Relaxed structures: NaCr3O8

In NaCr3O8, one O atom in 24 (site 3 of 3) was replaced by N or P. All runs used one cell of 36 atoms, in which the atoms and the lattice relaxed.

NaCr3O8 (C2/m), spin-polarized, relaxed in r2SCAN:
{"group": "C2/m", "cell": {"a": 8.45, "b": 5.461, "c": 6.792, "beta": 90.58}, "sites": [["Cr", "2c", 0, 0, 0.5], ["Cr", "4i", 0.1393, 0.5, 0.2739], ["Na", "2a", 0, 0, 0], ["O", "4i", 0.2177, 0.5, 0.0627], ["O", "4i", 0.2248, 0, 0.5527], ["O", "8j", 0.0275, 0.2472, 0.2949]]}

NaCr3O8 (C2/m), spin-polarized, relaxed in PBEsol:
{"group": "C2/m", "cell": {"a": 8.479, "b": 5.436, "c": 6.849, "beta": 90.26}, "sites": [["Cr", "2c", 0, 0, 0.5], ["Cr", "4i", 0.1418, 0.5, 0.2766], ["Na", "2a", 0, 0, 0], ["O", "4i", 0.2172, 0.5, 0.064], ["O", "4i", 0.2188, 0, 0.5556], ["O", "8j", 0.0304, 0.245, 0.3002]]}

NaCr3O8 (started in C2/m), spin-polarized, relaxed in r2SCAN+rVV10:
{"group": "P-1", "cell": {"a": 4.986, "b": 4.987, "c": 6.684, "alpha": 89.2, "beta": 89.18, "gamma": 66.36}, "sites": [["Cr", "1b", 0, 0, 0.5], ["Cr", "2i", 0.364, 0.3638, 0.2717], ["Na", "1a", 0, 0, 0], ["O", "2i", 0.2248, 0.7297, 0.2919], ["O", "2i", 0.2278, 0.2281, 0.4509], ["O", "2i", 0.27, 0.7762, 0.7084], ["O", "2i", 0.2837, 0.284, 0.0582]]}

NaCr3O8 (started in C2/m), spin-polarized, relaxed in HSE06:
{"group": "P-1", "cell": {"a": 5.079, "b": 5.079, "c": 6.935, "alpha": 89.97, "beta": 89.97, "gamma": 64.77}, "sites": [["Cr", "1b", 0, 0, 0.5], ["Cr", "2i", 0.3566, 0.3566, 0.2767], ["Na", "1a", 0, 0, 0], ["O", "2i", 0.2143, 0.7169, 0.2986], ["O", "2i", 0.2221, 0.2219, 0.4401], ["O", "2i", 0.2814, 0.2813, 0.0706], ["O", "2i", 0.2831, 0.7853, 0.7013]]}

NaCr3O8 (started in C2/m), spin-polarized, relaxed in HISS:
{"group": "P-1", "cell": {"a": 5.062, "b": 5.062, "c": 6.889, "alpha": 89.92, "beta": 89.93, "gamma": 64.76}, "sites": [["Cr", "1b", 0, 0, 0.5], ["Cr", "2i", 0.3569, 0.357, 0.2757], ["Na", "1a", 0, 0, 0], ["O", "2i", 0.2142, 0.7159, 0.2976], ["O", "2i", 0.2234, 0.2224, 0.4388], ["O", "2i", 0.2823, 0.2816, 0.0706], ["O", "2i", 0.2843, 0.7839, 0.7019]]}

N substituting for O (site 3 of 3) in NaCr3O8 (C2/m), 1 in 24, spin-polarized, relaxed in r2SCAN:
36
Lattice="-8.4802 -0.0022 -0.0212 -4.2357 -2.7364 6.7939 0.0065 5.4401 6.7925" pbc="T T T"
O -6.102 -0.015 0.411
Cr -5.431 -0.018 1.846
O -4.474 1.356 1.995
O -0.236 1.351 2.006
O -6.572 -0.012 3.016
Cr -8.474 -0.004 3.369
Cr -4.235 2.707 3.389
O -1.87 0.02 3.731
O -6.139 2.718 3.73
N -4.008 -1.387 4.727
O -8.236 -1.358 4.765
O -8.221 1.338 4.77
O -4.012 1.38 4.757
Cr -3.016 0.018 4.911
Cr -7.281 2.721 4.903
O -10.84 -0.054 6.339
O -6.608 2.728 6.339
Na -8.463 -0.023 6.778
Na -4.243 2.682 6.8
Na -0.022 5.423 6.823
O -6.082 0.015 7.218
O -1.86 2.707 7.223
Cr -9.671 2.703 8.641
Cr -5.418 -0.001 8.66
O -8.73 1.32 8.788
O -4.475 1.364 8.831
O -4.488 4.027 8.784
O -8.711 4.074 8.777
O -6.578 -0.009 9.822
O -10.814 2.718 9.811
Cr -4.218 2.793 10.265
O -6.131 2.707 10.557
O -8.235 1.324 11.571
O -12.475 1.358 11.552
Cr -7.287 2.703 11.718
O -6.631 2.711 13.161

N substituting for O (site 3 of 3) in NaCr3O8 (C2/m), 1 in 24, spin-polarized, relaxed in PBEsol:
36
Lattice="-8.5239 -0.003 0.0008 -4.2756 -2.7157 6.8573 -0.0107 5.4162 6.8521" pbc="T T T"
Na -0.01 0.012 0.022
O -6.123 -0.001 0.434
Cr -5.486 -0.02 1.891
O -0.276 1.328 2.063
O -4.521 1.354 2.072
O -6.67 -0.015 3.03
Cr -8.524 -0.004 3.423
Cr -4.266 2.688 3.434
O -1.825 0.027 3.821
O -6.13 2.708 3.791
N -3.994 -1.374 4.712
O -8.258 -1.335 4.794
O -8.239 1.32 4.795
O -4.026 1.399 4.775
Cr -7.304 2.711 4.942
Cr -3.029 0.024 4.957
O -10.954 -0.044 6.442
O -6.654 2.723 6.394
Na -8.556 -0.019 6.856
Na -4.27 2.656 6.868
O -6.144 0.009 7.302
O -1.87 2.702 7.291
Cr -5.5 0.001 8.759
Cr -9.764 2.696 8.754
O -8.823 1.305 8.922
O -4.556 1.365 8.938
O -4.569 3.987 8.892
O -8.804 4.073 8.917
O -6.69 -0.002 9.902
O -10.952 2.711 9.886
Cr -4.269 2.795 10.364
O -6.139 2.707 10.677
O -8.281 1.315 11.649
O -12.544 1.369 11.635
Cr -7.328 2.695 11.816
O -6.692 2.698 13.275

N substituting for O (site 3 of 3) in NaCr3O8 (C2/m), 1 in 24, spin-polarized, relaxed in r2SCAN+rVV10:
36
Lattice="-8.3779 -0.0019 -0.055 -4.157 -2.7352 6.6626 0.0336 5.4375 6.6781" pbc="T T T"
O -6.01 -0.014 0.346
Cr -5.33 -0.017 1.777
O -4.373 1.355 1.922
O -0.187 1.352 1.95
O -6.455 -0.012 2.962
Cr -8.359 -0.004 3.278
Cr -4.171 2.705 3.315
O -1.859 0.019 3.632
O -6.077 2.717 3.619
O -8.157 -1.358 4.672
N -3.976 -1.385 4.653
O -8.142 1.337 4.679
O -3.982 1.379 4.682
Cr -2.985 0.018 4.832
Cr -7.202 2.72 4.807
O -10.698 -0.052 6.223
O -6.52 2.727 6.239
Na -8.332 -0.023 6.631
Na -4.163 2.68 6.666
Na 0.006 5.417 6.706
O -5.964 0.018 7.041
O -1.79 2.707 7.06
Cr -9.491 2.702 8.44
Cr -5.29 0.001 8.478
O -8.55 1.319 8.584
O -4.347 1.366 8.645
O -4.361 4.025 8.595
O -8.531 4.072 8.574
O -10.619 2.716 9.625
O -6.433 -0.008 9.656
Cr -4.128 2.791 10.077
O -6.041 2.705 10.331
O -12.318 1.358 11.328
O -8.128 1.322 11.366
Cr -7.181 2.701 11.507
O -6.515 2.711 12.947

P substituting for O (site 3 of 3) in NaCr3O8 (C2/m), 1 in 24, spin-polarized, relaxed in r2SCAN:
36
Lattice="-8.5285 -0.1299 0.0018 -4.3183 -2.8847 7.0576 0.0694 5.4822 6.9957" pbc="T T T"
O -6.165 -0.059 0.555
Cr -5.467 -0.11 1.982
O -0.278 1.247 2.077
O -4.471 1.231 2.162
O -6.603 -0.128 3.162
Cr -8.505 -0.162 3.538
O -1.853 0.007 3.882
O -6.121 2.615 3.859
O -8.216 1.228 4.883
O -8.234 -1.447 4.991
O -3.872 1.572 4.985
Cr -7.287 2.615 5.006
Cr -2.853 0.258 5.16
P -4.259 -1.421 5.347
O -6.659 2.686 6.472
O -10.641 0.107 6.561
Na -4.27 2.788 7.001
Na -8.431 -0.258 7.062
Na -8.575 4.772 7.208
O -6.168 -0.247 7.498
O -1.844 2.858 7.585
Cr -5.492 -0.223 8.935
O -8.889 1.078 9.035
O -4.526 1.142 9.029
Cr -9.743 2.527 9.032
O -4.519 3.937 9.082
O -8.694 3.816 9.301
O -6.659 -0.137 10.095
O -10.924 2.481 10.166
Cr -4.301 2.535 10.431
Cr -8.552 -0.166 10.493
O -6.189 2.574 10.83
O -8.385 1.296 11.775
O -12.582 1.08 11.86
Cr -7.333 2.577 12.01
O -6.665 2.426 13.444

P substituting for O (site 3 of 3) in NaCr3O8 (C2/m), 1 in 24, spin-polarized, relaxed in PBEsol:
36
Lattice="-8.5383 -0.1283 0.0229 -4.3403 -2.8789 7.1346 0.0517 5.4394 7.048" pbc="T T T"
O -6.18 -0.065 0.59
Cr -5.501 -0.117 2.034
O -0.306 1.208 2.131
O -4.504 1.227 2.226
O -6.665 -0.134 3.197
Cr -8.522 -0.168 3.598
O -1.822 -0.006 3.945
O -6.093 2.609 3.915
O -8.229 1.224 4.898
O -8.227 -1.42 5.038
O -3.889 1.558 4.998
Cr -7.289 2.609 5.043
Cr -2.862 0.247 5.198
P -4.249 -1.455 5.372
O -6.684 2.667 6.526
O -10.692 0.111 6.643
Na -8.458 -0.256 7.144
Na -4.295 2.729 7.081
Na -8.612 4.758 7.322
O -6.169 -0.287 7.571
O -1.864 2.839 7.668
Cr -5.539 -0.255 9.037
O -8.947 1.04 9.162
O -4.576 1.115 9.157
Cr -9.794 2.502 9.151
O -4.565 3.881 9.198
O -8.737 3.789 9.439
O -6.747 -0.162 10.165
O -11.009 2.458 10.265
Cr -4.327 2.505 10.518
Cr -8.595 -0.18 10.599
O -6.166 2.557 10.942
O -8.392 1.269 11.844
O -12.595 1.096 11.962
Cr -7.341 2.553 12.106
O -6.685 2.39 13.55

P substituting for O (site 3 of 3) in NaCr3O8 (C2/m), 1 in 24, spin-polarized, relaxed in r2SCAN+rVV10:
36
Lattice="-8.4246 -0.1238 -0.0352 -4.2333 -2.8687 6.8902 0.0947 5.4963 6.8643" pbc="T T T"
O -6.071 -0.048 0.475
Cr -5.362 -0.092 1.898
O -0.226 1.26 2.002
O -4.369 1.253 2.067
O -6.482 -0.11 3.093
Cr -8.388 -0.15 3.425
O -6.057 2.62 3.738
O -1.84 0.013 3.767
O -8.133 1.23 4.786
O -8.159 -1.443 4.872
O -3.839 1.576 4.896
Cr -7.209 2.62 4.898
Cr -2.824 0.26 5.061
P -4.244 -1.397 5.232
O -10.514 0.092 6.426
O -6.575 2.703 6.36
Na -4.189 2.821 6.842
Na -8.302 -0.235 6.881
Na -8.405 4.777 7.007
O -6.051 -0.208 7.283
O -1.767 2.871 7.385
Cr -5.355 -0.191 8.71
O -8.698 1.11 8.797
O -4.39 1.177 8.792
Cr -9.559 2.552 8.794
O -4.386 3.973 8.869
O -8.512 3.842 9.062
O -6.5 -0.107 9.891
O -10.726 2.506 9.942
Cr -8.398 -0.141 10.247
Cr -4.206 2.557 10.203
O -6.098 2.595 10.569
O -8.272 1.308 11.547
O -12.423 1.098 11.584
Cr -7.227 2.599 11.764
O -6.548 2.464 13.194

P substituting for O (site 3 of 3) in NaCr3O8 (C2/m), 1 in 24, spin-polarized, relaxed in HSE06:
36
Lattice="-8.6525 -0.1279 0.061 -4.4295 -2.8749 7.3192 0.0211 5.4464 7.2173" pbc="T T T"
O -6.269 -0.049 0.694
Cr -5.598 -0.123 2.112
O -0.36 1.247 2.201
O -4.607 1.195 2.312
O -6.745 -0.144 3.255
Cr -8.645 -0.165 3.718
O -1.876 0.001 4.079
O -6.212 2.605 4.056
O -8.299 1.235 5.049
O -3.917 1.544 5.125
O -8.315 -1.444 5.175
Cr -7.379 2.607 5.176
Cr -2.887 0.262 5.317
P -4.259 -1.451 5.524
O -6.758 2.666 6.626
O -10.82 0.142 6.77
Na -8.604 -0.247 7.331
Na -4.4 2.683 7.295
Na -8.833 4.891 7.605
O -6.338 -0.284 7.871
O -1.954 2.828 7.919
Cr -5.684 -0.238 9.3
O -9.14 1.069 9.417
O -4.729 1.111 9.388
Cr -9.983 2.505 9.408
O -4.709 3.9 9.417
O -8.955 3.789 9.678
O -6.855 -0.15 10.424
O -11.162 2.461 10.513
Cr -4.431 2.518 10.795
Cr -8.755 -0.177 10.888
O -6.323 2.555 11.272
O -8.525 1.302 12.148
O -12.773 1.063 12.282
Cr -7.477 2.553 12.413
O -6.839 2.383 13.84

P substituting for O (site 3 of 3) in NaCr3O8 (C2/m), 1 in 24, spin-polarized, relaxed in HISS:
36
Lattice="-8.6241 -0.1275 0.0587 -4.4132 -2.8681 7.2781 0.0228 5.4255 7.1745" pbc="T T T"
O -6.244 -0.042 0.691
Cr -5.576 -0.123 2.093
O -0.36 1.247 2.187
O -4.591 1.184 2.298
O -6.713 -0.147 3.228
Cr -8.613 -0.168 3.696
O -6.199 2.595 4.038
O -1.873 -0.008 4.065
O -8.268 1.234 5.023
O -3.9 1.534 5.099
Cr -7.358 2.599 5.148
O -8.279 -1.447 5.151
Cr -2.876 0.264 5.291
P -4.267 -1.437 5.497
O -6.742 2.662 6.584
O -10.792 0.13 6.732
Na -4.384 2.677 7.246
Na -8.576 -0.237 7.282
Na -8.789 4.876 7.562
O -6.318 -0.287 7.837
O -1.933 2.81 7.87
Cr -5.662 -0.241 9.247
O -4.715 1.1 9.331
Cr -9.943 2.49 9.344
O -4.694 3.887 9.348
O -9.105 1.065 9.359
O -8.925 3.767 9.617
O -6.82 -0.156 10.366
O -11.114 2.448 10.437
Cr -4.415 2.508 10.729
Cr -8.724 -0.182 10.827
O -6.312 2.537 11.206
O -8.493 1.298 12.085
O -12.729 1.049 12.21
Cr -7.45 2.537 12.344
O -6.809 2.366 13.753
